Relaxed structures: Mo4S5Se3

In Mo4S5Se3, one Se atom in 9 (site 3 of 3) was replaced by As or Sb. All runs used one cell of 36 atoms, in which the atoms and the lattice relaxed.

As substituting for Se (site 3 of 3) in Mo4S5Se3 (P3m1), 1 in 9, relaxed in PBE+D3(BJ) (VASP):
{"group": "P31m", "cell": {"a": 5.544, "c": 24.345}, "sites": [["As", "1a", 0, 0, 0.4394], ["Mo", "1a", 0, 0, 0.1259], ["Mo", "1a", 0, 0, 0.6276], ["Mo", "2b", "1/3", "2/3", 0.1259], ["Mo", "2b", "1/3", "2/3", 0.6275], ["Mo", "3c", 0, 0.3318, 0.3674], ["Mo", "3c", 0, 0.3333, 0.8814], ["S", "1a", 0, 0, 0.3053], ["S", "1a", 0, 0, 0.9443], ["S", "2b", "1/3", "2/3", 0.3053], ["S", "2b", "1/3", "2/3", 0.9443], ["S", "3c", 0, 0.3333, 0.0623], ["S", "3c", 0, 0.3334, 0.1893], ["S", "3c", 0, 0.3335, 0.6904], ["Se", "1a", 0, 0, 0.8109], ["Se", "2b", "1/3", "2/3", 0.4377], ["Se", "2b", "1/3", "2/3", 0.8109], ["Se", "3c", 0, 0.3322, 0.557]]}

Sb substituting for Se (site 3 of 3) in Mo4S5Se3 (P3m1), 1 in 9, spin-polarized, relaxed in PBE+D3(BJ) (VASP):
{"group": "P31m", "cell": {"a": 5.538, "c": 24.716}, "sites": [["Mo", "1a", 0, 0, 0.1236], ["Mo", "1a", 0, 0, 0.6315], ["Mo", "2b", "1/3", "2/3", 0.1237], ["Mo", "2b", "1/3", "2/3", 0.6323], ["Mo", "3c", 0, "1/3", 0.8827], ["Mo", "3c", 0, 0.3348, 0.3621], ["S", "1a", 0, 0, 0.3018], ["S", "1a", 0, 0, 0.9447], ["S", "2b", "1/3", "2/3", 0.3006], ["S", "2b", "1/3", "2/3", 0.9447], ["S", "3c", 0, 0.3324, 0.6941], ["S", "3c", 0, 0.3332, 0.1862], ["S", "3c", 0, 0.3334, 0.061], ["Sb", "1a", 0, 0, 0.4457], ["Se", "1a", 0, 0, 0.8132], ["Se", "2b", "1/3", "2/3", 0.4328], ["Se", "2b", "1/3", "2/3", 0.8132], ["Se", "3c", 0, 0.335, 0.5623]]}
